Monoclinic Ac4S5O from first principles

This crystal was built from Ac2O3 (P-3m1) by replacing 83.3% of the O by S in an ordered pattern.

Method
We optimised the atoms and lattice with plane-wave r2SCAN in VASP, keeping the symmetry. We then ran the hybrid HSE06 (VASP) on the result. For comparison we relaxed it with PBEsol (VASP).

Computing times, on virtual CPUs of a shared AMD EPYC server
Method | k-points | One run
r2SCAN (VASP) | 6×6×6 | 4.4 min on 16 CPUs
PBEsol (VASP) | 6×6×6 | 4.6 min on 8 CPUs
HSE06 (VASP) | 4×4×4 | 71 min on 16 CPUs
One run is the wall time to compute the 10-atom cell from scratch, at fixed geometry with those k-points, plus any analysis of its bands, orbitals and charges, which differs between methods. Semilocal runs correct the energies, forces and stresses of HSE06 (VASP) for a coarse k-mesh, and a single run's time leaves them out.

Spin-orbit coupling is left out of the properties listed below, though the crystal holds Ac. The formation energy's elemental references include the S8 molecule. The HSE06 k-mesh is coarse, which can put its gap about 0.05 eV off.

Properties
Property | r2SCAN | HSE06 | PBEsol
Band gap (eV) | 2.85 | 3.36 | 2.33
Formation energy (eV/atom) | −2.687 | n/a | −2.376
Volume per atom (Å³) | 28.43 | n/a | 27.20
Harmonic-mean electron mass (m_e) | 0.699 | n/a | 0.628
Harmonic-mean hole mass (m_e) | 0.76 | n/a | n/a

In r2SCAN the gap is indirect; the valence edge is mainly S p; the conduction edge is mainly Ac d.

Stability
At 0 K, the machine-learned potential MACE-MPA-0 finds no imaginary vibration in a supercell of 80 atoms.

Structure
The crystal is monoclinic (Cm). Its primitive cell in extended XYZ format, in Å:
10
Lattice="2.2259 3.8554 0 7.0151 -4.0501 0.1128 -4.7077 0.1477 -7.941" pbc="T T T"
S 4.303 0.086 -7.81
S 4.691 -0.138 -0.001
S 0.169 2.473 -2.944
S 2.176 -1.256 -2.76
S 4.58 -2.644 -5.096
O 2.207 1.296 -5.527
Ac 0.225 2.44 -5.885
Ac 2.066 -1.193 -5.775
Ac 4.653 -2.686 -1.986
Ac 2.218 1.29 -1.303